Relaxed structures: SnSi4Ge5

In SnSi4Ge5, every Sn atom was replaced by Zr or Pb. Each began in the structure of SnSi4Ge5, and the atoms and the lattice relaxed within its symmetry.

ZrSi4Ge5 (I-4m2), unstable to distortion according to a learned potential, relaxed in PBE:
{"group": "I-4m2", "cell": {"a": 3.976, "c": 29.551}, "sites": [["Ge", "2d", 0, 0.5, 0.75], ["Ge", "4f", 0, 0.5, 0.1555], ["Ge", "4f", 0, 0.5, 0.5609], ["Si", "4e", 0, 0, 0.1077], ["Si", "4e", 0, 0, 0.2974], ["Zr", "2b", 0, 0, 0.5]]}
